Computed properties of BiAs5Se6Te3 (P3m1)

BiAs5Se6Te3 was derived from BiSb5Se6Te3 (P3m1; itself made from Sb2Se2Te by substitution) by replacing Sb by As.

Structure relaxed by HSE06+D3 in the program VASP. Also run on that structure: r2SCAN (VASP) and TM (VASP). Relaxed separately: r2SCAN+D3(BJ) (VASP).

Computing times, on virtual CPUs of a shared Intel Xeon server
Method | k-points | One run
HSE06+D3 (VASP) | 4×4×1 | 7.5 min on 16 CPUs
r2SCAN+D3(BJ) (VASP) | 10×10×1 | 3.5 min on 4 CPUs
r2SCAN (VASP) | 10×10×1 | 35 min on 2 CPUs
TM (VASP) | 10×10×1 | 9.8 min on 2 CPUs
One run is the wall time to compute the 15-atom cell from scratch, at fixed geometry with those k-points, plus any analysis of its bands, orbitals and charges, which differs between methods. Semilocal runs correct the energies, forces and stresses of HSE06+D3 (VASP) for a coarse k-mesh, and a single run's time leaves them out.

Spin-orbit coupling is left out of the properties listed below, though the crystal holds Bi and Te. HSE06+D3 (VASP): In tests on layered crystals, this functional mostly had a layer's own lattice within 1%, but put the layers 2 to 3% too far apart. TM is Tao and Mo's meta-GGA, which comes from an expansion of the density matrix. TM typically makes a semiconductor's gap 1.0 eV too narrow. The HSE06+D3 k-mesh is coarse, which can put its gap about 0.05 eV off.

Property | Method and value
Band gap (eV) | HSE06+D3 gives 0.65, r2SCAN+D3(BJ) gives 0.40, r2SCAN gives 0.44, TM gives 0.40
Formation energy (eV/atom) | r2SCAN+D3(BJ) gives −0.058
Volume per atom (Å³) | HSE06+D3 gives 25.17, r2SCAN+D3(BJ) gives 25.41
Harmonic-mean electron mass (m_e) | r2SCAN+D3(BJ) gives 0.105, TM gives 0.108
Harmonic-mean hole mass (m_e) | r2SCAN+D3(BJ) gives 0.34, TM gives 0.40

The crystal is trigonal (P3m1). Its primitive cell in fractional coordinates:
a, b, c = 3.898, 3.898, 28.698 Å; α, β, γ = 90°, 90°, 120°
Se 0 0 0.226
Se 0 0 0.7779
Se 0.6667 0.3333 0.5503
Se 0.6667 0.3333 0.1258
Se 0.3333 0.6667 0.8763
Se 0.3333 0.6667 0.4536
As 0 0 0.5982
As 0 0 0.4057
As 0.6667 0.3333 0.9232
As 0.6667 0.3333 0.73
As 0.3333 0.6667 0.274
Te 0 0 0.9878
Te 0.6667 0.3333 0.3396
Te 0.3333 0.6667 0.664
Bi 0.3333 0.6667 0.0676

Bi has 3 Se at 2.80 and 3 Te at 3.21 Å.